Relaxed structures: Pb3ZrTi2O9

Hydrostatic pressure was applied to Pb3ZrTi2O9. The atoms and the lattice relaxed at each pressure.

Pb3ZrTi2O9 (P4/mmm), at 1.5 GPa, relaxed in r2SCAN (VASP):
{"group": "P4/mmm", "cell": {"a": 4.023, "c": 11.952}, "sites": [["O", "1c", 0.5, 0.5, 0], ["O", "2e", 0, 0.5, 0.5], ["O", "2h", 0.5, 0.5, 0.322], ["O", "4i", 0, 0.5, 0.1624], ["Pb", "1a", 0, 0, 0], ["Pb", "2g", 0, 0, 0.3207], ["Ti", "2h", 0.5, 0.5, 0.1626], ["Zr", "1d", 0.5, 0.5, 0.5]]}

Pb3ZrTi2O9 (P4/mmm), at 1.5 GPa, relaxed in PBEsol (VASP):
{"group": "P4/mmm", "cell": {"a": 4.006, "c": 11.895}, "sites": [["O", "1c", 0.5, 0.5, 0], ["O", "2e", 0, 0.5, 0.5], ["O", "2h", 0.5, 0.5, 0.3223], ["O", "4i", 0, 0.5, 0.1623], ["Pb", "1a", 0, 0, 0], ["Pb", "2g", 0, 0, 0.3209], ["Ti", "2h", 0.5, 0.5, 0.1626], ["Zr", "1d", 0.5, 0.5, 0.5]]}

Pb3ZrTi2O9 (P4/mmm), at 3 GPa, relaxed in r2SCAN (VASP):
{"group": "P4/mmm", "cell": {"a": 4.013, "c": 11.922}, "sites": [["O", "1c", 0.5, 0.5, 0], ["O", "2e", 0, 0.5, 0.5], ["O", "2h", 0.5, 0.5, 0.3221], ["O", "4i", 0, 0.5, 0.1625], ["Pb", "1a", 0, 0, 0], ["Pb", "2g", 0, 0, 0.321], ["Ti", "2h", 0.5, 0.5, 0.1626], ["Zr", "1d", 0.5, 0.5, 0.5]]}

Pb3ZrTi2O9 (P4/mmm), at 3 GPa, relaxed in PBEsol (VASP):
{"group": "P4/mmm", "cell": {"a": 3.995, "c": 11.865}, "sites": [["O", "1c", 0.5, 0.5, 0], ["O", "2e", 0, 0.5, 0.5], ["O", "2h", 0.5, 0.5, 0.3224], ["O", "4i", 0, 0.5, 0.1623], ["Pb", "1a", 0, 0, 0], ["Pb", "2g", 0, 0, 0.3212], ["Ti", "2h", 0.5, 0.5, 0.1626], ["Zr", "1d", 0.5, 0.5, 0.5]]}

Pb3ZrTi2O9 (P4/mmm), at 6 GPa, relaxed in r2SCAN (VASP):
{"group": "P4/mmm", "cell": {"a": 3.993, "c": 11.864}, "sites": [["O", "1c", 0.5, 0.5, 0], ["O", "2e", 0, 0.5, 0.5], ["O", "2h", 0.5, 0.5, 0.3223], ["O", "4i", 0, 0.5, 0.1625], ["Pb", "1a", 0, 0, 0], ["Pb", "2g", 0, 0, 0.3215], ["Ti", "2h", 0.5, 0.5, 0.1626], ["Zr", "1d", 0.5, 0.5, 0.5]]}

Pb3ZrTi2O9 (P4/mmm), at 6 GPa, relaxed in PBEsol (VASP):
{"group": "P4/mmm", "cell": {"a": 3.975, "c": 11.807}, "sites": [["O", "1c", 0.5, 0.5, 0], ["O", "2e", 0, 0.5, 0.5], ["O", "2h", 0.5, 0.5, 0.3225], ["O", "4i", 0, 0.5, 0.1624], ["Pb", "1a", 0, 0, 0], ["Pb", "2g", 0, 0, 0.3216], ["Ti", "2h", 0.5, 0.5, 0.1625], ["Zr", "1d", 0.5, 0.5, 0.5]]}
